Computed properties of CsRb2InCl4 (P2/m)

This crystal was built from CsRb2InBr4 (P2/m) by replacing Br by Cl.

How was it computed?
r2SCAN: meta-GGA DFT (our DFT code), gave the structure
HSE06: hybrid DFT (VASP), relaxed for itself
PBEsol: plane-wave DFT (our DFT code), relaxed for itself

Computing times, on virtual CPUs of a shared AMD EPYC server
Method | k-points | One run
r2SCAN (our DFT code) | 3×5×3 | 52 s on 1 CPU
PBEsol (our DFT code) | 3×5×3 | 32 s on 1 CPU
r2SCAN+rVV10 (our DFT code) | 3×5×3 | 41 s on 1 CPU
SCAN+rVV10 (VASP) | 3×5×3 | not given
DSH (VASP) | 2×3×2 | not given
HSE06 (VASP) | 2×3×2 | not given
One run is the wall time to compute the 8-atom cell from scratch, at fixed geometry with those k-points, plus any analysis of its bands, orbitals and charges, which differs between methods. One run of DSH (VASP) leaves out the run for its permittivity. Semilocal runs correct the energies, forces and stresses of HSE06 (VASP) for a coarse k-mesh, and a single run's time leaves them out.

The HSE06 k-mesh is coarse, which can put its gap about 0.05 eV off.

Where are the atoms?
{"space_group": "P2/m (No. 10)", "abc_angstrom": [8.132, 4.712, 8.18], "angles": [90, 109.38, 90], "sites": [["Cl", "2m", 0.7402, 0, 0.2515], ["Cl", "2n", 0.2648, 0.5, 0.2583], ["Rb", "1f", 0, 0.5, 0.5], ["Rb", "1g", 0.5, 0, 0.5], ["In", "1e", 0.5, 0.5, 0], ["Cs", "1a", 0, 0, 0]]}

What does the calculation predict?
Property | r2SCAN | HSE06 | PBEsol
Band gap (eV) | 3.78 | 4.40 | 3.30
Formation energy (eV/atom) | −1.893 | −1.740 | −1.682
Volume per atom (Å³) | 36.96 | 37.79 | 35.44
Bulk modulus (GPa) | n/a | n/a | 18
Harmonic-mean electron mass (m_e) | 0.717 | 0.687 | 0.663

In r2SCAN the gap is indirect; the valence edge is mainly Cl p and In s; the conduction edge is mainly In p. The hybrid DSH in the program VASP disagrees on the band gap, giving 5.90 eV. Local-orbital LDA in the program SIESTA disagrees on the volume per atom, giving 32.64 Å³.

What is known of its stability?
At 0 K, r2SCAN finds it unstable, with imaginary vibration at the zone centre (down to 31i cm⁻¹).